Relaxed structures: SrAgZn2Al

In SrAgZn2Al, every Sr atom was replaced by Ca or La. Each began in the structure of SrAgZn2Al, and the atoms and the lattice relaxed within its symmetry.

SrAgZn2Al (Imm2), relaxed in PBEsol (our DFT code):
{"group": "Imm2", "cell": {"a": 4.27, "b": 4.296, "c": 11.189}, "sites": [["Ag", "2a", 0, 0, 0.6189], ["Al", "2b", 0, 0.5, 0.2538], ["Sr", "2a", 0, 0, 0.0001], ["Zn", "2a", 0, 0, 0.3836], ["Zn", "2b", 0, 0.5, 0.7574]]}

SrAgZn2Al (Imm2), relaxed in LDA (VASP):
{"group": "Imm2", "cell": {"a": 4.211, "b": 4.241, "c": 11.084}, "sites": [["Ag", "2a", 0, 0, 0.6186], ["Al", "2b", 0, 0.5, 0.2539], ["Sr", "2a", 0, 0, 0.0001], ["Zn", "2a", 0, 0, 0.3838], ["Zn", "2b", 0, 0.5, 0.7575]]}

CaAgZn2Al (Imm2), relaxed in PBEsol (our DFT code):
{"group": "Imm2", "cell": {"a": 4.057, "b": 4.071, "c": 11.584}, "sites": [["Ag", "2a", 0, 0, 0.6121], ["Al", "2b", 0, 0.5, 0.2538], ["Ca", "2a", 0, 0, 0.9987], ["Zn", "2a", 0, 0, 0.3909], ["Zn", "2b", 0, 0.5, 0.7583]]}

CaAgZn2Al (Imm2), relaxed in LDA (VASP):
{"group": "Imm2", "cell": {"a": 4.001, "b": 4.014, "c": 11.466}, "sites": [["Ag", "2a", 0, 0, 0.6117], ["Al", "2b", 0, 0.5, 0.2538], ["Ca", "2a", 0, 0, 0.9987], ["Zn", "2a", 0, 0, 0.3911], ["Zn", "2b", 0, 0.5, 0.7585]]}

LaAgZn2Al (Imm2), relaxed in PBEsol (our DFT code):
{"group": "Imm2", "cell": {"a": 4.286, "b": 4.301, "c": 10.817}, "sites": [["Ag", "2a", 0, 0, 0.3793], ["Al", "2b", 0, 0.5, 0.2463], ["La", "2a", 0, 0, 0.0042], ["Zn", "2a", 0, 0, 0.6158], ["Zn", "2b", 0, 0.5, 0.7407]]}

LaAgZn2Al (Imm2), relaxed in LDA (VASP):
{"group": "Imm2", "cell": {"a": 4.243, "b": 4.258, "c": 10.708}, "sites": [["Ag", "2a", 0, 0, 0.3794], ["Al", "2b", 0, 0.5, 0.2462], ["La", "2a", 0, 0, 0.0041], ["Zn", "2a", 0, 0, 0.616], ["Zn", "2b", 0, 0.5, 0.7406]]}

CaAgZn2Al (Imm2), held on the lattice of SrAgZn2Al, relaxed in r2SCAN (our DFT code):
{"group": "Imm2", "cell": {"a": 4.354, "b": 4.359, "c": 11.12}, "sites": [["Ag", "2a", 0, 0, 0.6186], ["Al", "2b", 0, 0.5, 0.2542], ["Ca", "2a", 0, 0, 0.9994], ["Zn", "2a", 0, 0, 0.383], ["Zn", "2b", 0, 0.5, 0.7586]]}

CaAgZn2Al (Imm2), held on the lattice of SrAgZn2Al, relaxed in PBEsol (our DFT code):
{"group": "Imm2", "cell": {"a": 4.27, "b": 4.297, "c": 11.19}, "sites": [["Ag", "2a", 0, 0, 0.6171], ["Al", "2b", 0, 0.5, 0.2539], ["Ca", "2a", 0, 0, 0.9993], ["Zn", "2a", 0, 0, 0.3859], ["Zn", "2b", 0, 0.5, 0.7576]]}

CaAgZn2Al (Imm2), held on the lattice of SrAgZn2Al, relaxed in LDA (VASP):
{"group": "Imm2", "cell": {"a": 4.213, "b": 4.241, "c": 11.079}, "sites": [["Ag", "2a", 0, 0, 0.6168], ["Al", "2b", 0, 0.5, 0.2539], ["Ca", "2a", 0, 0, 0.9992], ["Zn", "2a", 0, 0, 0.3862], ["Zn", "2b", 0, 0.5, 0.7577]]}
